Triclinic Hg2ZnCd3S2Se4 from first principles

This crystal was modelled from HgZn2SSe2 (Cm; itself made from ZnSe by substitution) by replacing 75% of the Zn by Cd in an ordered pattern.

The geometry is from HSE06 (our DFT code, 420 eV cutoff). Values from r2SCAN (our DFT code) and the machine-learned potential PET-OMat-S+D3(BJ) follow a separate relaxation.

Computing times, on virtual CPUs of a shared AMD EPYC server
Method | k-points | One run
HSE06 (our DFT code) | 2×2×2 | 90 s on 1 CPU
r2SCAN (our DFT code) | 4×5×4 | 2.2 min on 2 CPUs
PET-OMat-S+D3(BJ) | n/a | under 1 s on 1 CPU
One run is the wall time to compute the 12-atom cell from scratch, at fixed geometry with those k-points, plus any analysis of its bands, orbitals and charges, which differs between methods. Semilocal runs correct the energies, forces and stresses of HSE06 (our DFT code) for a coarse k-mesh, and a single run's time leaves them out.

Spin-orbit coupling is left out of the properties listed below, though the crystal holds Hg. The formation energy's elemental references include the S8 molecule. The HSE06 k-mesh is coarse, which can put its gap about 0.05 eV off.

The crystal is triclinic (P1). Its primitive cell in POSCAR format:
Hg2ZnCd3S2Se4
1.0
-4.4661 -2.122 -5.4075
-2.5582 4.2432 5.4128
2.559 4.2444 -5.4133
S Cd Zn Se Hg
2 3 1 4 2
Direct
0.9991 0.6254 0.8746
0.0201 0.1305 0.3791
0.0093 0.9973 0.0089
0.0001 0.4926 0.506
0.3233 0.6645 0.9986
0.3211 0.1639 0.4948
0.6721 0.9588 0.879
0.6503 0.4425 0.3811
0.3298 0.8084 0.3813
0.3286 0.2854 0.8538
0.6684 0.3394 0.9972
0.6779 0.8413 0.4957

At 0 K, PBEsol in our DFT code finds no imaginary vibration at the zone centre.

Method | Band gap (eV) | Formation energy (eV/atom) | Volume per atom (Å³) | Bulk modulus (GPa)
HSE06 | 1.14 | −0.629 | 26.88 | 55
r2SCAN | 0.63 | −0.614 | 26.75 | 56
PET-OMat-S+D3(BJ) | n/a | −0.466 | 26.65 | 53

In HSE06 the gap is direct in this ordered cell. LDA in the program VASP disagrees on the band gap, giving 0.00 eV. Local-orbital LDA in the program CP2K disagrees on the band gap, giving 0.07 eV.